Relaxed structures: NbW3S8

Biaxial strain was applied to NbW3S8 in the (0001) plane. Positive strain is tensile. The atoms and the rest of the lattice relaxed, so that the only stress is the imposed one.

NbW3S8 (P-6m2), -2.4% biaxial strain in the (0001) plane, relaxed in PBE+D3(BJ) (VASP):
{"group": "P-6m2", "cell": {"a": 3.111, "c": 24.255}, "sites": [["Nb", "1e", "2/3", "1/3", 0], ["S", "2h", "1/3", "2/3", 0.0673], ["S", "2h", "1/3", "2/3", 0.4345], ["S", "2i", "2/3", "1/3", 0.1841], ["S", "2i", "2/3", "1/3", 0.3151], ["W", "1f", "2/3", "1/3", 0.5], ["W", "2h", "1/3", "2/3", 0.2496]]}

NbW3S8 (P-6m2), -1.2% biaxial strain in the (0001) plane, relaxed in PBE+D3(BJ) (VASP):
{"group": "P-6m2", "cell": {"a": 3.15, "c": 24.165}, "sites": [["Nb", "1e", "2/3", "1/3", 0], ["S", "2h", "1/3", "2/3", 0.067], ["S", "2h", "1/3", "2/3", 0.4348], ["S", "2i", "2/3", "1/3", 0.1845], ["S", "2i", "2/3", "1/3", 0.3149], ["W", "1f", "2/3", "1/3", 0.5], ["W", "2h", "1/3", "2/3", 0.2497]]}

NbW3S8 (P-6m2), +1.2% biaxial strain in the (0001) plane, relaxed in PBE+D3(BJ) (VASP):
{"group": "P-6m2", "cell": {"a": 3.226, "c": 24.004}, "sites": [["Nb", "1e", "2/3", "1/3", 0], ["S", "2h", "1/3", "2/3", 0.0663], ["S", "2h", "1/3", "2/3", 0.4355], ["S", "2i", "2/3", "1/3", 0.1853], ["S", "2i", "2/3", "1/3", 0.3143], ["W", "1f", "2/3", "1/3", 0.5], ["W", "2h", "1/3", "2/3", 0.2498]]}

NbW3S8 (P-6m2), +2.4% biaxial strain in the (0001) plane, relaxed in PBE+D3(BJ) (VASP):
{"group": "P-6m2", "cell": {"a": 3.264, "c": 23.929}, "sites": [["Nb", "1e", "2/3", "1/3", 0], ["S", "2h", "1/3", "2/3", 0.0659], ["S", "2h", "1/3", "2/3", 0.4358], ["S", "2i", "2/3", "1/3", 0.1857], ["S", "2i", "2/3", "1/3", 0.314], ["W", "1f", "2/3", "1/3", 0.5], ["W", "2h", "1/3", "2/3", 0.2499]]}

NbW3S8 (P-6m2), +2.4% biaxial strain in the (0001) plane, other dimensions held, relaxed in PBE+D3(BJ) (VASP):
{"group": "P-6m2", "cell": {"a": 3.264, "c": 24.082}, "sites": [["Nb", "1e", "2/3", "1/3", 0], ["S", "2h", "1/3", "2/3", 0.0655], ["S", "2h", "1/3", "2/3", 0.4362], ["S", "2i", "2/3", "1/3", 0.186], ["S", "2i", "2/3", "1/3", 0.3136], ["W", "1f", "2/3", "1/3", 0.5], ["W", "2h", "1/3", "2/3", 0.2498]]}
